Relaxed structures: SrLa4Se5

Films of SrLa4Se5 with (110) faces were cut to different thicknesses. Each has the bulk's composition, and bare surfaces. Indices refer to the conventional cell of the ordered crystal (I4/mmm). On the cubic axes of the simpler crystal in which Sr and La aren't told apart, (110) is of the type {100}. The in-plane lattice was held at the bulk's, and all atoms relaxed.

SrLa4Se5 (I4/mmm), relaxed in PBEsol:
{"group": "I4/mmm", "cell": {"a": 4.268, "c": 30.291}, "sites": [["La", "4e", 0, 0, 0.2006], ["La", "4e", 0, 0, 0.3985], ["Se", "2b", 0, 0, 0.5], ["Se", "4e", 0, 0, 0.1002], ["Se", "4e", 0, 0, 0.2997], ["Sr", "2a", 0, 0, 0]]}

The (110) surface of SrLa4Se5 (I4/mmm), 6.0 Å film, relaxed in r2SCAN:
20
Lattice="6.1212 0 0 -3.0606 15.3758 0 0 0 16.018" pbc="T T F"
Se 0 6.167 6.245
Se 3.061 9.208 6.245
Se 3.061 3.109 6.321
Se 0 12.267 6.321
Se 0 0 6.416
Sr 3.061 0 6.534
La 0 3.171 6.692
La 3.061 6.185 6.732
La 0 9.191 6.732
La 3.061 12.205 6.692
La 3.061 3.171 9.326
La 0 6.185 9.286
La 3.061 9.191 9.286
La 0 12.205 9.326
Sr 0 0 9.484
Se 3.061 0 9.602
Se 0 3.109 9.697
Se 3.061 12.267 9.697
Se 3.061 6.167 9.773
Se 0 9.208 9.773

The (110) surface of SrLa4Se5 (I4/mmm), 6.0 Å film, relaxed in PBEsol:
20
Lattice="6.036 0 0 -3.018 15.1454 0 0 0 16.018" pbc="T T F"
Se 3.018 3.067 6.345
Se 0 6.073 6.287
Se 3.018 9.072 6.287
Se 0 12.078 6.345
Se 0 0 6.42
Sr 3.018 0 6.565
La 0 3.108 6.699
La 3.018 6.087 6.732
La 0 9.059 6.732
La 3.018 12.037 6.699
La 3.018 3.108 9.319
La 0 6.087 9.286
La 3.018 9.059 9.286
La 0 12.037 9.319
Sr 0 0 9.453
Se 3.018 0 9.598
Se 0 3.067 9.673
Se 3.018 6.073 9.731
Se 0 9.072 9.731
Se 3.018 12.078 9.673

The (110) surface of SrLa4Se5 (I4/mmm), 9.1 Å film, relaxed in r2SCAN:
30
Lattice="6.1212 0 0 -3.0606 15.3758 0 0 0 19.036" pbc="T T F"
Se 0 0 6.343
Se 3.061 3.106 6.345
Se 0 6.161 6.313
Se 3.061 9.215 6.313
Se 0 12.269 6.345
Sr 3.061 0 6.492
La 0 3.137 6.643
La 3.061 6.176 6.649
La 0 9.2 6.649
La 3.061 12.239 6.643
Sr 0 0 9.518
Se 3.061 0 9.518
Se 0 3.049 9.518
La 3.061 3.132 9.518
La 0 6.128 9.518
Se 3.061 6.192 9.518
Se 0 9.183 9.518
La 3.061 9.248 9.518
La 0 12.243 9.518
Se 3.061 12.327 9.518
La 0 3.137 12.393
La 3.061 6.176 12.387
La 0 9.2 12.387
La 3.061 12.239 12.393
Sr 3.061 0 12.544
Se 0 0 12.693
Se 3.061 3.106 12.691
Se 0 6.161 12.723
Se 3.061 9.215 12.723
Se 0 12.269 12.691

The (110) surface of SrLa4Se5 (I4/mmm), 9.1 Å film, relaxed in PBEsol:
30
Lattice="6.036 0 0 -3.018 15.1454 0 0 0 19.036" pbc="T T F"
Se 0 0 6.376
Se 3.018 3.063 6.391
Se 0 6.064 6.367
Se 3.018 9.082 6.367
Se 0 12.082 6.391
Sr 3.018 0 6.539
La 0 3.074 6.671
La 3.018 6.084 6.678
La 0 9.061 6.678
La 3.018 12.071 6.671
Sr 0 0 9.518
Se 3.018 0 9.518
Se 0 3.014 9.518
La 3.018 3.068 9.518
La 0 6.05 9.518
Se 3.018 6.085 9.518
Se 0 9.06 9.518
La 3.018 9.095 9.518
La 0 12.077 9.518
Se 3.018 12.132 9.518
La 0 3.074 12.365
La 3.018 6.084 12.358
La 0 9.061 12.358
La 3.018 12.071 12.365
Sr 3.018 0 12.497
Se 3.018 3.063 12.645
Se 0 12.082 12.645
Se 0 0 12.66
Se 0 6.064 12.669
Se 3.018 9.082 12.669

The (110) surface of SrLa4Se5 (I4/mmm), 12.1 Å film, relaxed in r2SCAN:
40
Lattice="6.1212 0 0 -3.0606 15.3758 0 0 0 22.054" pbc="T T F"
Se 0 6.163 6.218
Se 3.061 9.213 6.218
Se 0 0 6.325
Se 3.061 3.106 6.316
Se 0 12.269 6.316
Sr 3.061 0 6.434
La 0 3.165 6.62
La 3.061 6.183 6.641
La 0 9.193 6.641
La 3.061 12.211 6.62
La 3.061 3.151 9.44
La 0 6.165 9.357
La 3.061 9.211 9.357
La 0 12.225 9.44
Sr 0 0 9.471
Se 3.061 0 9.469
Se 0 3.065 9.552
Se 3.061 6.178 9.617
Se 0 9.198 9.617
Se 3.061 12.31 9.552
Se 0 6.178 12.437
Se 3.061 9.198 12.437
Se 3.061 3.065 12.502
Se 0 12.31 12.502
Se 0 0 12.585
Sr 3.061 0 12.583
La 0 3.151 12.614
La 3.061 12.225 12.614
La 3.061 6.165 12.697
La 0 9.211 12.697
La 3.061 3.165 15.434
La 0 6.183 15.413
La 3.061 9.193 15.413
La 0 12.211 15.434
Sr 0 0 15.62
Se 3.061 0 15.729
Se 0 3.106 15.738
Se 3.061 12.269 15.738
Se 3.061 6.163 15.836
Se 0 9.213 15.836

The (110) surface of SrLa4Se5 (I4/mmm), 12.1 Å film, relaxed in PBEsol:
40
Lattice="6.036 0 0 -3.018 15.1454 0 0 0 22.054" pbc="T T F"
Se 0 6.065 6.337
Se 3.018 9.08 6.337
Se 0 0 6.367
Se 3.018 3.065 6.4
Se 0 12.08 6.4
Sr 3.018 0 6.515
La 0 3.091 6.668
La 3.018 6.089 6.685
La 0 9.056 6.685
La 3.018 12.054 6.668
La 0 6.067 9.444
La 3.018 9.078 9.444
Sr 0 0 9.49
Se 3.018 0 9.5
La 3.018 3.074 9.494
La 0 12.071 9.494
Se 0 3.022 9.558
Se 3.018 6.076 9.602
Se 0 9.07 9.602
Se 3.018 12.124 9.558
Se 3.018 3.022 12.496
Se 0 6.076 12.452
Se 3.018 9.07 12.452
Se 0 12.124 12.496
Se 0 0 12.554
Sr 3.018 0 12.564
La 0 3.074 12.56
La 3.018 6.067 12.61
La 0 9.078 12.61
La 3.018 12.071 12.56
La 3.018 3.091 15.386
La 0 6.089 15.369
La 3.018 9.056 15.369
La 0 12.054 15.386
Sr 0 0 15.539
Se 3.018 0 15.687
Se 0 3.065 15.654
Se 3.018 6.065 15.717
Se 0 9.08 15.717
Se 3.018 12.08 15.654
